Os2FeSn (Fm-3m)

Os2FeSn was derived from Ru2FeSn (Fm-3m) by replacing Ru by Os.

VASP relaxed the cell in PBEsol, with PBE PAW potentials (Fe, Sn_d, Os), a 450 eV cutoff, Gaussian smearing of 0.1 eV. That geometry also served for r2SCAN (GPAW). A copy was also relaxed with the machine-learned potential PET-OMat-S and LDA (GPAW).

Computing times, on virtual CPUs of a shared Intel Xeon server
Method | k-points | One run
PBEsol (VASP) | 11×11×11 | not given
LDA (GPAW) | 11×11×11 | 3 min on 2 CPUs
r2SCAN (GPAW) | 11×11×11 | 3.6 min on 4 CPUs
PET-OMat-S | n/a | under 1 s on 1 CPU
One run is the wall time to compute the 4-atom cell from scratch, at fixed geometry with those k-points, plus any analysis of its bands, orbitals and charges, which differs between methods.

The density of states is a broadened average over interpolated bands, and can be 20% or more from the value at the Fermi level itself. Bulk Os2FeSn was computed with parallel spins. At its relaxed geometry under PBEsol, one antiparallel start ends within 15 meV per magnetic atom, so the true order is left open.

{"space_group": "Fm-3m (No. 225)", "abc_angstrom": [6.186, 6.186, 6.186], "angles": [90, 90, 90], "sites": [["Fe", "4a", 0, 0, 0], ["Os", "8c", 0.25, 0.25, 0.25], ["Sn", "4b", 0, 0, 0.5]]}

At 0 K, PBEsol finds no imaginary vibration at the zone centre. In PBEsol it is unstable against its elements.

Property | Method and value
Formation energy (eV/atom) | PBEsol gives 0.401, PET-OMat-S gives 0.393, LDA gives 0.458
Spin moment per atom (μB) | PBEsol gives 0.97, r2SCAN gives 1.07, LDA gives 0.81
Volume per atom (Å³) | PBEsol gives 14.80, PET-OMat-S gives 15.32, LDA gives 14.29
Bulk modulus (GPa) | PBEsol gives 247, PET-OMat-S gives 222
Density of states at E_F (states/eV per atom) | PBEsol gives 0.91, r2SCAN gives 0.54, LDA gives 1.16
Shear modulus (GPa) | PBEsol gives 95, PET-OMat-S gives 77
Debye temperature from elasticity (K) | PBEsol gives 336, PET-OMat-S gives 305

It has no band gap in PBEsol, and the states at the Fermi level are mainly Os d and Fe d.